Computed properties of Sc5SbBi4 (Immm)

The starting structure is a calculated one from the Alexandria database (agm006132232).

Structure relaxed by r2SCAN in the program VASP. Relaxed separately: PBEsol (VASP) and the machine-learned potential PET-OMat-S.

Computing times, on virtual CPUs of a shared Intel Xeon server
Method | k-points | One run
r2SCAN (VASP) | 8×8×8 | 5.7 min on 16 CPUs
PBEsol (VASP) | 8×8×8 | 3.7 min on 8 CPUs
PET-OMat-S | n/a | under 1 s on 1 CPU
One run is the wall time to compute the 10-atom cell from scratch, at fixed geometry with those k-points, plus any analysis of its bands, orbitals and charges, which differs between methods.

The density of states is a broadened average over interpolated bands, and can be 20% or more from the value at the Fermi level itself.

The crystal is orthorhombic (Immm). Its primitive cell in POSCAR format:
Sc5SbBi4
1.0
-4.2327 0 0
0 5.9895 0
2.1163 -2.9947 -10.5974
Sc Sb Bi
5 1 4
Direct
0 0 0
0.7995 0.7995 0.5989
0.2005 0.2005 0.4011
0.5973 0.5973 0.1946
0.4027 0.4027 0.8054
0 0.5 0
0.3999 0.8999 0.7999
0.6001 0.1001 0.2001
0.1988 0.6988 0.3977
0.8012 0.3012 0.6023

Method | Formation energy (eV/atom) | Volume per atom (Å³) | Bulk modulus (GPa) | Density of states at E_F (states/eV per atom)
r2SCAN | −0.911 | 26.87 | n/a | 0.15
PBEsol | −0.780 | 25.87 | n/a | 0.20
PET-OMat-S | −0.702 | 27.14 | 58 | n/a

It has no band gap in r2SCAN, and the states at the Fermi level are mainly Sc d and Bi p.

At 0 K, PET-OMat-S finds no imaginary vibration in a supercell of 80 atoms.